Monoclinic MgCdHgS3 from first principles

MgCdHgS3 was derived from MgCdHgTe3 (Cm; itself made from CdTe by substitution) by replacing Te by S.

How was it computed?
Our DFT code relaxed the cell in r2SCAN, with our DFT code's soft PAW datasets, plane waves to 500 eV, Gaussian smearing of 0.02 eV. That geometry also served for the hybrid HSE06 (VASP).

Computing times, on virtual CPUs of a shared AMD EPYC server
Method | k-points | One run
r2SCAN (our DFT code) | 6×6×6 | 89 s on 1 CPU
r2SCAN-L (VASP) | 6×6×6 | not given
HSE06 (VASP) | 3×3×3 | not given
M06-2X (VASP) | 3×3×3 | not given
One run is the wall time to compute the 6-atom cell from scratch, at fixed geometry with those k-points, plus any analysis of its bands, orbitals and charges, which differs between methods.

Spin-orbit coupling is left out of the properties listed below, though the crystal holds Hg. The formation energy's elemental references include the S8 molecule. For the thermal conductivity, force constants were fitted to randomly displaced supercells, with k-meshes of their own, for the phonons' Boltzmann equation with three-phonon, four-phonon and isotope scattering. The crystal is perfect, ordered and at its 0 K volume, and conduction and scattering by electrons are left out. With r2SCAN or PBEsol, half of about 90 measured crystals came within a fifth and nine in ten within a factor of 2, not counting the softest and most anharmonic, for which no value is given. Heat that tunnels between modes is added, by Wigner's formula. A random alloy can conduct several times less than an ordered one, and tens of times less if its masses differ widely. A learned potential lacks long-range dipole forces, and is typically 10 to 25% from DFT.

What does the calculation predict?
Band gap (eV): r2SCAN gives 1.53, HSE06 gives 2.14
Formation energy (eV/atom): r2SCAN gives −0.902
Volume per atom (Å³): r2SCAN gives 24.62
Mean lattice thermal conductivity at 300 K (W/(m K)): r2SCAN gives 2.30

In r2SCAN the gap is direct; the valence edge is mainly S p. M06-2X typically makes a semiconductor's gap 2.3 eV too wide. The hybrid M06-2X in the program VASP disagrees on the band gap, giving 4.38 eV. Local-orbital LDA in the program CP2K disagrees on the band gap, giving 0.93 eV.

What is known of its stability?
At 0 K, r2SCAN finds no imaginary vibration at the zone centre.

Where are the atoms?
The crystal is monoclinic (Cm). Its primitive cell in POSCAR format:
MgCdHgS3
1.0
0 4.1283 0
-2.4735 0 5.2461
4.3438 -2.0641 5.2533
Mg Cd S Hg
1 1 3 1
Direct
0.6665 0.3366 0.333
0.0015 0.9985 0.0031
0.5059 0.2495 0.0118
0.1652 0.5672 0.3304
0.8289 0.9322 0.6578
0.3319 0.6661 0.6638